SrHfSn2O6 (F-43m)

SrHfSn2O6 was derived from CaZrPb2O6 (F-43m; itself made from SrCaZrSnO6 by substitution) by replacing Zr by Hf, then replacing Ca by Sr, then replacing Pb by Sn.

How was it computed?
Our DFT code relaxed the cell in HSE06, with our DFT code's soft PAW datasets, plane waves to 420 eV, Gaussian smearing of 0.02 eV. A copy was also relaxed with r2SCAN (our DFT code), the machine-learned potential MACE-MPA-0 and r2SCAN+rVV10 (our DFT code).

Computing times, on virtual CPUs of a shared AMD EPYC server
Method | k-points | One run
HSE06 (our DFT code) | 5×5×5 | 53 s on 2 CPUs
HSE06 (VASP) | 3×3×3 | not given
r2SCAN (our DFT code) | 5×5×5 | 24 s on 1 CPU
r2SCAN+rVV10 (our DFT code) | 5×5×5 | 14 s on 1 CPU
TASK (VASP) | 5×5×5 | not given
PBE0 (VASP) | 3×3×3 | not given
HSE06+BSE (VASP) | 5×5×5 | not given
MACE-MPA-0 | n/a | under 1 s on 1 CPU
One run is the wall time to compute the 10-atom cell from scratch, at fixed geometry with those k-points, plus any analysis of its bands, orbitals and charges, which differs between methods. Semilocal runs correct the energies, forces and stresses of HSE06 (VASP) for a coarse k-mesh, and a single run's time leaves them out. The time of a method with +BSE in its name includes its semilocal bands and screening, but not the run whose gap it borrows.

A machine-learned potential finds that this structure, once disturbed, distorts and gains at least 57 meV per atom.

Where are the atoms?
{"space_group": "F-43m (No. 216)", "abc_angstrom": [8.169, 8.169, 8.169], "angles": [90, 90, 90], "sites": [["O", "24f", 0, 0, 0.2486], ["Sr", "4c", 0.25, 0.25, 0.25], ["Hf", "4b", 0, 0, 0.5], ["Sn", "4d", 0.25, 0.25, 0.75], ["Sn", "4a", 0, 0, 0]]}

Hf has 6 O at 2.05 Å.

What does the calculation predict?
Property | HSE06 | r2SCAN | MACE-MPA-0 | r2SCAN+rVV10
Band gap (eV) | 3.91 | 3.28 | n/a | 3.24
Formation energy (eV/atom) | −2.324 | −2.511 | −2.486 | −2.585
Volume per atom (Å³) | 13.63 | 13.66 | 13.96 | 13.56
Highest TO phonon at Γ (cm⁻¹) | n/a | n/a | 788 | n/a

In HSE06 the gap is nearly direct. Excitons were added by the Bethe-Salpeter equation (HSE06+BSE, in VASP), on r2SCAN bands moved rigidly to the gap of HSE06. The equation's k-mesh and limited bands can put its refractive index 5% off, or 10% near the absorption edge. HSE06's gap is often 1 to 3 eV too narrow in a wide-gap crystal, and about 1 eV in a thin film, which puts the excitons too low by as much, and an index up to 15% too high. In HSE06+BSE, the mean refractive index at 589 nm is 2.49.

What is known of its stability?
At 0 K, PBEsol in our DFT code finds it unstable, with imaginary vibration at the zone centre (down to 179i cm⁻¹).